Computed properties of WTa3Se7Te (P3m1)

WTa3Se7Te was modelled from WMo3Se7Te (P3m1; itself made from MoSe2 by substitution) by replacing Mo by Nb, then replacing Nb by Ta.

How was it computed?
rev-vdW-DF2: plane-wave DFT (VASP), gave the structure

Computing times, on virtual CPUs of a shared server
Method | k-points | Work | Runs | Total CPU time
rev-vdW-DF2 (VASP) | 11×11×1 | 6 cells of 12 atoms, relaxed | 49 | 40 h
This crystal was computed as one of a series. A total includes any relaxation, mostly from another method's geometry, and further runs for band edges, spin states, other properties or references, whose cells and meshes can differ.

What does the calculation predict?
Method | Formation energy (eV/atom) | Volume per atom (Å³)
rev-vdW-DF2 | −0.658 | 22.36

It has no band gap in rev-vdW-DF2, and the states at the Fermi level are mainly Ta d.

Where are the atoms?
{"space_group": "P3m1 (No. 156)", "abc_angstrom": [3.437, 3.437, 26.225], "angles": [90, 90, 120], "sites": [["Se", "1a", 0, 0, 0.4325], ["Se", "1b", 0.3333, 0.6667, 0.1883], ["Se", "1a", 0, 0, 0.3074], ["Se", "1b", 0.3333, 0.6667, 0.0597], ["Se", "1a", 0, 0, 0.9412], ["Se", "1b", 0.3333, 0.6667, 0.6959], ["Se", "1a", 0, 0, 0.8126], ["Ta", "1a", 0, 0, 0.124], ["Ta", "1b", 0.3333, 0.6667, 0.877], ["Ta", "1a", 0, 0, 0.6331], ["Te", "1b", 0.3333, 0.6667, 0.5582], ["W", "1b", 0.3333, 0.6667, 0.3699]]}